Relaxed structures: MgPtAl5

In MgPtAl5, one Al atom in 20 (11-fold site) was replaced by Zn, Ga or Pb. All runs used one cell of 28 atoms, in which the atoms and the lattice relaxed.

MgPtAl5 (P4/mmm), relaxed in r2SCAN:
{"group": "P4/mmm", "cell": {"a": 4.218, "c": 6.789}, "sites": [["Al", "1c", 0.5, 0.5, 0], ["Al", "4i", 0, 0.5, 0.2901], ["Mg", "1a", 0, 0, 0], ["Pt", "1b", 0, 0, 0.5]]}

MgPtAl5 (P4/mmm), relaxed in PBEsol:
{"group": "P4/mmm", "cell": {"a": 4.214, "c": 6.815}, "sites": [["Al", "1c", 0.5, 0.5, 0], ["Al", "4i", 0, 0.5, 0.2905], ["Mg", "1a", 0, 0, 0], ["Pt", "1b", 0, 0, 0.5]]}

MgPtAl5 (P4/mmm), relaxed in r2SCAN+SOC:
{"group": "P4/mmm", "cell": {"a": 4.215, "c": 6.79}, "sites": [["Al", "1c", 0.5, 0.5, 0], ["Al", "4i", 0, 0.5, 0.2905], ["Mg", "1a", 0, 0, 0], ["Pt", "1b", 0, 0, 0.5]]}

Zn substituting for Al (11-fold site) in MgPtAl5 (P4/mmm), 1 in 20, relaxed in r2SCAN:
28
Lattice="0 8.4593 0 -8.4587 0 0 4.2294 4.2297 6.734" pbc="T T T"
Mg 0 0.022 0.031
Mg 0 4.207 0.031
Al -6.351 6.345 0.001
Al -2.107 6.345 0.001
Al -4.229 2.115 1.948
Zn 0 2.115 1.87
Al -4.229 6.344 1.946
Al 0 6.345 1.946
Al -6.352 4.217 1.963
Al -2.107 4.217 1.963
Al -6.352 8.472 1.963
Al -2.107 8.472 1.963
Pt -4.229 4.228 3.366
Pt 0 4.265 3.383
Pt 0 8.424 3.383
Pt -4.229 8.461 3.366
Al 0 10.574 4.715
Al -2.12 4.226 4.788
Al 2.12 4.226 4.788
Al -4.229 6.345 4.787
Al 0 6.345 4.788
Al -2.12 8.463 4.788
Al 2.12 8.463 4.788
Al -4.229 10.574 4.801
Al -2.096 6.345 6.727
Al 2.096 6.345 6.727
Mg 0 8.479 6.728
Mg 0 12.669 6.728

Zn substituting for Al (11-fold site) in MgPtAl5 (P4/mmm), 1 in 20, relaxed in PBEsol:
28
Lattice="0 8.4466 0 -8.445 0 0 4.2225 4.2233 6.7651" pbc="T T T"
Mg 0 0.027 0.034
Mg 0 4.196 0.034
Al -6.342 6.335 0.001
Al -2.103 6.335 0.001
Zn 0 2.112 1.887
Al -4.223 2.112 1.958
Al -6.343 4.204 1.975
Al -2.102 4.204 1.975
Al -4.223 6.335 1.958
Al 0 6.335 1.958
Al -6.343 8.466 1.975
Al -2.102 8.466 1.975
Pt -4.223 4.221 3.38
Pt 0 4.257 3.398
Pt -4.223 8.449 3.38
Pt 0 8.413 3.398
Al 0 10.558 4.729
Al -2.117 4.22 4.808
Al 2.117 4.22 4.808
Al -4.223 6.335 4.803
Al 0 6.335 4.806
Al -2.117 8.45 4.808
Al 2.117 8.45 4.808
Al -4.223 10.558 4.82
Al -2.095 6.335 6.759
Al 2.095 6.335 6.759
Mg 0 8.468 6.759
Mg 0 12.649 6.759

Zn substituting for Al (11-fold site) in MgPtAl5 (P4/mmm), 1 in 20, relaxed in r2SCAN+SOC:
28
Lattice="0 8.4537 0 -8.452 0 0 4.226 4.2268 6.7338" pbc="T T T"
Mg 0 0.022 0.032
Mg 0 4.205 0.032
Al -6.346 6.34 0.001
Al -2.106 6.34 0.001
Zn 0 2.113 1.872
Al -4.226 6.34 1.949
Al 0 6.34 1.948
Al -4.226 2.113 1.951
Al -6.347 4.214 1.966
Al -2.105 4.214 1.966
Al -6.347 8.467 1.966
Al -2.105 8.467 1.966
Pt -4.226 4.225 3.366
Pt 0 4.262 3.383
Pt 0 8.419 3.383
Pt -4.226 8.455 3.366
Al 0 10.567 4.711
Al -2.118 4.223 4.785
Al 2.118 4.223 4.785
Al -4.226 6.34 4.784
Al 0 6.34 4.785
Al -2.118 8.457 4.785
Al 2.118 8.457 4.785
Al -4.226 10.567 4.798
Al -2.094 6.34 6.727
Al 2.094 6.34 6.727
Mg 0 8.474 6.727
Mg 0 12.66 6.727

Ga substituting for Al (11-fold site) in MgPtAl5 (P4/mmm), 1 in 20, relaxed in r2SCAN:
28
Lattice="0 8.4358 0 -8.441 0 0 4.2205 4.2179 6.7881" pbc="T T T"
Mg 0 0.014 0.014
Mg 0 4.204 0.014
Ga 0 2.109 1.896
Al -4.221 2.109 1.973
Al -6.326 4.23 1.98
Al -2.115 4.23 1.98
Al -4.221 6.327 1.969
Al 0 6.327 1.962
Al -6.326 8.423 1.98
Al -2.115 8.423 1.98
Pt -4.221 4.217 3.4
Pt 0 4.239 3.402
Pt -4.221 8.437 3.4
Pt 0 8.415 3.402
Al -2.112 4.22 4.825
Al 2.112 4.22 4.825
Al -4.221 6.327 4.82
Al 0 6.327 4.813
Al -2.112 8.434 4.825
Al 2.112 8.434 4.825
Al -4.221 10.545 4.828
Al 0 10.545 4.792
Al -2.093 6.327 6.781
Al 2.093 6.327 6.781
Mg 0 8.44 6.785
Al -2.111 10.545 6.786
Al 2.111 10.545 6.786
Mg 0 12.65 6.785

Ga substituting for Al (11-fold site) in MgPtAl5 (P4/mmm), 1 in 20, relaxed in PBEsol:
28
Lattice="0 8.4253 0 -8.4314 0 0 4.2157 4.2127 6.8164" pbc="T T T"
Mg 0 0.015 0.015
Mg 0 4.198 0.015
Ga 0 2.106 1.908
Al -4.216 2.106 1.984
Al -6.318 4.223 1.991
Al -2.113 4.223 1.991
Al -4.216 6.319 1.981
Al 0 6.319 1.973
Al -6.318 8.415 1.991
Al -2.113 8.415 1.991
Pt -4.216 4.212 3.415
Pt 0 4.233 3.414
Pt -4.216 8.426 3.415
Pt 0 8.405 3.414
Al -2.108 4.214 4.842
Al 2.108 4.214 4.842
Al -4.216 6.319 4.84
Al 0 6.319 4.83
Al -2.108 8.424 4.842
Al 2.108 8.424 4.842
Al -4.216 10.532 4.846
Al 0 10.532 4.806
Al -2.088 6.319 6.81
Al 2.088 6.319 6.81
Mg 0 8.431 6.813
Al -2.109 10.532 6.814
Al 2.109 10.532 6.814
Mg 0 12.633 6.813

Ga substituting for Al (11-fold site) in MgPtAl5 (P4/mmm), 1 in 20, relaxed in r2SCAN+SOC:
28
Lattice="0 8.43 0 -8.4353 0 0 4.2176 4.215 6.7879" pbc="T T T"
Mg 0 0.015 0.014
Mg 0 4.2 0.014
Ga 0 2.108 1.898
Al -4.218 2.108 1.975
Al -6.321 4.228 1.983
Al -2.114 4.228 1.983
Al -4.218 6.323 1.971
Al 0 6.323 1.965
Al -6.321 8.417 1.983
Al -2.114 8.417 1.983
Pt -4.218 4.214 3.4
Pt 0 4.236 3.402
Pt -4.218 8.431 3.4
Pt 0 8.409 3.402
Al -2.11 4.217 4.822
Al 2.11 4.217 4.822
Al -4.218 6.323 4.818
Al 0 6.323 4.811
Al -2.11 8.428 4.822
Al 2.11 8.428 4.822
Al -4.218 10.538 4.825
Al 0 10.538 4.789
Al -2.091 6.323 6.781
Al 2.091 6.323 6.781
Mg 0 8.434 6.784
Al -2.11 10.538 6.786
Al 2.11 10.538 6.786
Mg 0 12.641 6.784

Pb substituting for Al (11-fold site) in MgPtAl5 (P4/mmm), 1 in 20, relaxed in r2SCAN:
28
Lattice="0 8.5273 0 -8.4709 0 0 4.2355 4.2637 6.8825" pbc="T T T"
Mg -4.235 4.273 0.013
Al -6.348 6.395 0.004
Al -2.123 6.395 0.004
Mg -4.235 8.518 0.013
Pb 0 2.132 1.813
Al -4.235 2.132 2.004
Al -6.341 4.388 2.037
Al -2.13 4.388 2.037
Al -4.235 6.395 2.018
Al 0 6.395 2.023
Al -6.341 8.403 2.037
Al -2.13 8.403 2.037
Pt -4.235 4.267 3.456
Pt 0 4.345 3.536
Pt 0 8.446 3.536
Pt -4.235 8.524 3.456
Al -4.235 10.659 4.826
Al -2.12 4.263 4.895
Al 2.12 4.263 4.895
Al -4.235 6.395 4.891
Al 0 6.395 4.906
Al -2.12 8.528 4.895
Al 2.12 8.528 4.895
Al 0 10.659 4.916
Al -2.02 6.395 6.803
Al 2.02 6.395 6.803
Mg -4.235 8.63 6.803
Mg -4.235 12.689 6.803

Pb substituting for Al (11-fold site) in MgPtAl5 (P4/mmm), 1 in 20, relaxed in PBEsol:
28
Lattice="0 8.5228 0 -8.4601 0 0 4.2301 4.2614 6.903" pbc="T T T"
Mg -4.23 4.274 0.014
Al -6.339 6.392 0.001
Al -2.122 6.392 0.001
Mg -4.23 8.51 0.014
Pb 0 2.131 1.822
Al -4.23 2.131 2.012
Al -6.336 4.385 2.045
Al -2.124 4.385 2.045
Al -4.23 6.392 2.029
Al 0 6.392 2.035
Al -6.336 8.399 2.045
Al -2.124 8.399 2.045
Pt -4.23 4.265 3.466
Pt 0 4.34 3.546
Pt 0 8.444 3.546
Pt -4.23 8.519 3.466
Al -4.23 10.653 4.837
Al -2.119 4.258 4.907
Al 2.119 4.258 4.907
Al -4.23 6.392 4.905
Al 0 6.392 4.919
Al -2.119 8.526 4.907
Al 2.119 8.526 4.907
Al 0 10.653 4.917
Al -2.014 6.392 6.825
Al 2.014 6.392 6.825
Mg -4.23 8.628 6.827
Mg -4.23 12.679 6.827

Pb substituting for Al (11-fold site) in MgPtAl5 (P4/mmm), 1 in 20, relaxed in r2SCAN+SOC:
28
Lattice="0 8.5173 0 -8.4632 0 0 4.2316 4.2587 6.8825" pbc="T T T"
Mg -4.232 4.267 0.014
Al -6.343 6.388 0.004
Al -2.121 6.388 0.004
Mg -4.232 8.509 0.014
Pb 0 2.129 1.816
Al -4.232 2.129 2.006
Al -6.335 4.384 2.041
Al -2.128 4.384 2.041
Al -4.232 6.388 2.021
Al 0 6.388 2.024
Al -6.335 8.392 2.041
Al -2.128 8.392 2.041
Pt -4.232 4.261 3.455
Pt 0 4.337 3.533
Pt 0 8.439 3.533
Pt -4.232 8.515 3.455
Al -4.232 10.647 4.826
Al -2.118 4.258 4.893
Al 2.118 4.258 4.893
Al -4.232 6.388 4.886
Al 0 6.388 4.9
Al -2.118 8.518 4.893
Al 2.118 8.518 4.893
Al 0 10.647 4.914
Al -2.019 6.388 6.803
Al 2.019 6.388 6.803
Mg -4.232 8.614 6.805
Mg -4.232 12.679 6.805
